Relaxed structures: TiNiSi

A uniaxial stress strained TiNiSi along [010]. Positive strain is tensile. The atoms and the rest of the lattice relaxed, so that the only stress is the imposed one.

TiNiSi (Pnma), -3% uniaxial strain along [010], relaxed in PBE (VASP):
{"group": "Pnma", "cell": {"a": 6.225, "b": 3.554, "c": 7.096}, "sites": [["Ni", "4c", 0.1394, 0.25, 0.5625], ["Si", "4c", 0.234, 0.75, 0.3769], ["Ti", "4c", 0.0253, 0.25, 0.1778]]}

TiNiSi (Pnma), -1.5% uniaxial strain along [010], relaxed in PBE (VASP):
{"group": "Pnma", "cell": {"a": 6.191, "b": 3.609, "c": 7.062}, "sites": [["Ni", "4c", 0.1402, 0.25, 0.5613], ["Si", "4c", 0.2341, 0.75, 0.3774], ["Ti", "4c", 0.0242, 0.25, 0.1794]]}

TiNiSi (Pnma), +1.5% uniaxial strain along [010], relaxed in PBE (VASP):
{"group": "Pnma", "cell": {"a": 6.128, "b": 3.718, "c": 7.0}, "sites": [["Ni", "4c", 0.1419, 0.25, 0.5592], ["Si", "4c", 0.2345, 0.75, 0.3785], ["Ti", "4c", 0.0219, 0.25, 0.1826]]}

TiNiSi (Pnma), +3% uniaxial strain along [010], relaxed in PBE (VASP):
{"group": "Pnma", "cell": {"a": 6.104, "b": 3.773, "c": 6.972}, "sites": [["Ni", "4c", 0.1429, 0.25, 0.5587], ["Si", "4c", 0.2345, 0.75, 0.3794], ["Ti", "4c", 0.0205, 0.25, 0.1844]]}

TiNiSi (Pnma), +3% uniaxial strain along [010], other dimensions held, relaxed in PBE (VASP):
{"group": "Pnma", "cell": {"a": 6.159, "b": 3.773, "c": 7.03}, "sites": [["Ni", "4c", 0.1421, 0.25, 0.559], ["Si", "4c", 0.2343, 0.75, 0.3793], ["Ti", "4c", 0.0209, 0.25, 0.1838]]}
